Relaxed structures: Ga3AlP3Sb

In Ga3AlP3Sb, a fraction x of the Ga atoms was replaced by In. Every composition used one cell of 16 atoms with 6 of these sites, and the atoms and the lattice relaxed.

InGa5Al2P6Sb2 (Fmm2), relaxed in PBEsol (VASP):
{"group": "Fmm2", "cell": {"a": 8.021, "b": 8.024, "c": 22.591}, "sites": [["Al", "8b", 0.25, 0.25, 0.1235], ["Ga", "4a", 0, 0, 0.2416], ["Ga", "4a", 0, 0, 0.5034], ["Ga", "4a", 0, 0, 0.7373], ["Ga", "8b", 0.25, 0.25, 0.3834], ["In", "4a", 0, 0, 0.0038], ["P", "8c", 0, 0.2379, 0.4409], ["P", "8c", 0, 0.2457, 0.1814], ["P", "8d", 0.2373, 0, 0.5663], ["Sb", "8d", 0.2451, 0, 0.8114]]}

In2GaAlP3Sb (Pmm2), relaxed in r2SCAN (VASP):
{"group": "Pmm2", "cell": {"a": 4.11, "b": 4.142, "c": 11.717}, "sites": [["Al", "1d", 0.5, 0.5, 0.7571], ["Ga", "1d", 0.5, 0.5, 0.2305], ["In", "1a", 0, 0, 0.5216], ["In", "1a", 0, 0, 0.9925], ["P", "1b", 0, 0.5, 0.1206], ["P", "1b", 0, 0.5, 0.6498], ["P", "1c", 0.5, 0, 0.8629], ["Sb", "1c", 0.5, 0, 0.365]]}

In2GaAlP3Sb (Pmm2), relaxed in PBEsol (VASP):
{"group": "Pmm2", "cell": {"a": 4.099, "b": 4.132, "c": 11.662}, "sites": [["Al", "1d", 0.5, 0.5, 0.7571], ["Ga", "1d", 0.5, 0.5, 0.2303], ["In", "1a", 0, 0, 0.5217], ["In", "1a", 0, 0, 0.9926], ["P", "1b", 0, 0.5, 0.1206], ["P", "1b", 0, 0.5, 0.6493], ["P", "1c", 0.5, 0, 0.8632], ["Sb", "1c", 0.5, 0, 0.3651]]}

In5GaAl2P6Sb2 (Fmm2), relaxed in PBEsol (VASP):
{"group": "Fmm2", "cell": {"a": 8.295, "b": 8.336, "c": 23.454}, "sites": [["Al", "4a", 0, 0, 0.1206], ["Al", "4a", 0, 0, 0.6224], ["Ga", "4a", 0, 0, 0.8863], ["In", "4a", 0, 0, 0.3838], ["In", "8b", 0.25, 0.25, 0.0059], ["In", "8b", 0.25, 0.25, 0.2371], ["P", "8c", 0, 0.2477, 0.5693], ["P", "8d", 0.2391, 0, 0.943], ["P", "8d", 0.2478, 0, 0.1741], ["Sb", "8c", 0, 0.2369, 0.814]]}

In3AlP3Sb (Pmm2), relaxed in r2SCAN (VASP):
{"group": "Pmm2", "cell": {"a": 4.205, "b": 4.205, "c": 11.913}, "sites": [["Al", "1d", 0.5, 0.5, 0.7569], ["In", "1a", 0, 0, 0.5301], ["In", "1a", 0, 0, 0.9831], ["In", "1d", 0.5, 0.5, 0.2299], ["P", "1b", 0, 0.5, 0.1065], ["P", "1b", 0, 0.5, 0.6547], ["P", "1c", 0.5, 0, 0.8589], ["Sb", "1c", 0.5, 0, 0.38]]}

In3AlP3Sb (Pmm2), relaxed in PBEsol (VASP):
{"group": "Pmm2", "cell": {"a": 4.193, "b": 4.194, "c": 11.843}, "sites": [["Al", "1d", 0.5, 0.5, 0.7569], ["In", "1a", 0, 0, 0.5302], ["In", "1a", 0, 0, 0.9832], ["In", "1d", 0.5, 0.5, 0.2297], ["P", "1b", 0, 0.5, 0.1065], ["P", "1b", 0, 0.5, 0.6544], ["P", "1c", 0.5, 0, 0.8591], ["Sb", "1c", 0.5, 0, 0.3799]]}
